Relaxed structures: FeSO4

A uniaxial stress strained FeSO4 along [001]. Positive strain is tensile. The atoms and the rest of the lattice relaxed, so that the only stress is the imposed one.

FeSO4 (Pnma), spin-polarized, relaxed in PBEsol (VASP):
{"group": "Pnma", "cell": {"a": 8.683, "b": 6.681, "c": 4.807}, "sites": [["Fe", "4a", 0, 0, 0], ["O", "4c", 0.1195, 0.25, 0.7676], ["O", "4c", 0.1495, 0.75, 0.9665], ["O", "8d", 0.1244, 0.0662, 0.3345], ["S", "4c", 0.1768, 0.25, 0.4751]]}

FeSO4 (Pnma), +1% uniaxial strain along [001], spin-polarized, relaxed in PBEsol (VASP):
{"group": "Pnma", "cell": {"a": 8.658, "b": 6.661, "c": 4.855}, "sites": [["Fe", "4a", 0, 0, 0], ["O", "4c", 0.1186, 0.25, 0.7635], ["O", "4c", 0.1497, 0.75, 0.966], ["O", "8d", 0.1236, 0.0658, 0.3336], ["S", "4c", 0.1759, 0.25, 0.4737]]}

FeSO4 (Pnma), +2% uniaxial strain along [001], spin-polarized, relaxed in PBEsol (VASP):
{"group": "Pnma", "cell": {"a": 8.632, "b": 6.643, "c": 4.903}, "sites": [["Fe", "4a", 0, 0, 0], ["O", "4c", 0.1177, 0.25, 0.7592], ["O", "4c", 0.1499, 0.75, 0.9655], ["O", "8d", 0.123, 0.0655, 0.3325], ["S", "4c", 0.175, 0.25, 0.4723]]}

FeSO4 (Pnma), +3% uniaxial strain along [001], spin-polarized, relaxed in PBEsol (VASP):
{"group": "Pnma", "cell": {"a": 8.606, "b": 6.625, "c": 4.951}, "sites": [["Fe", "4a", 0, 0, 0], ["O", "4c", 0.1168, 0.25, 0.7549], ["O", "4c", 0.15, 0.75, 0.9649], ["O", "8d", 0.1223, 0.0652, 0.3314], ["S", "4c", 0.1741, 0.25, 0.4708]]}

FeSO4 (Pnma), +3% uniaxial strain along [001], other dimensions held, spin-polarized, relaxed in PBEsol (VASP):
{"group": "Pnma", "cell": {"a": 8.683, "b": 6.681, "c": 4.951}, "sites": [["Fe", "4a", 0, 0, 0], ["O", "4c", 0.1158, 0.25, 0.7522], ["O", "4c", 0.1513, 0.75, 0.9654], ["O", "8d", 0.1228, 0.0668, 0.3286], ["S", "4c", 0.1743, 0.25, 0.469]]}
